Trigonal CoNiC4 from first principles

The starting structure is that of CoSi2 (Fm-3m), with half of the Co replaced by Ni and Si replaced by C in one ordered arrangement.

We optimised the atoms and lattice with plane-wave PBEsol in Quantum ESPRESSO, keeping the symmetry. For comparison we relaxed it with the machine-learned potential PET-OMat-S.

Computing times, on virtual CPUs of a shared server
Method | k-points | One run
PBEsol (Quantum ESPRESSO) | 14×14×14 | 2.9 min on 8 CPUs
r2SCAN (VASP) | 14×14×14 | not given
PET-OMat-S | n/a | under 1 s on 1 CPU
One run is the wall time to compute the 6-atom cell from scratch, at fixed geometry with those k-points, plus any analysis of its bands, orbitals and charges, which differs between methods.

A machine-learned potential finds that this structure, once disturbed, distorts and gains at least 939 meV per atom. The density of states is a broadened average over interpolated bands, and can be 20% or more from the value at the Fermi level itself. The properties listed below are for a state with no moment on Co or Ni. The formation energy's elemental references include diamond-cubic C.

The crystal is trigonal (R-3m). Its primitive cell in POSCAR format:
CoNiC4
1.0
1.6588 2.8731 0
-1.6588 2.8731 0
0 -1.9154 4.8928
C Co Ni
4 1 1
Direct
0.1334 0.1334 0.4003
0.3635 0.3635 0.0904
0.6365 0.6365 0.9096
0.8666 0.8666 0.5997
0 0 0
0.5 0.5 0.5

At 0 K, PET-OMat-S finds it unstable, with imaginary vibration at the zone centre (down to 74i cm⁻¹). In PBEsol it is unstable against its elements.

Property | Method and value
Formation energy (eV/atom) | PBEsol gives 1.677, PET-OMat-S gives 1.695
Volume per atom (Å³) | PBEsol gives 7.77, PET-OMat-S gives 7.93
Density of states at E_F (states/eV per atom) | PBEsol gives 0.54

It has no band gap in PBEsol, and the states at the Fermi level are mainly C p and Co d.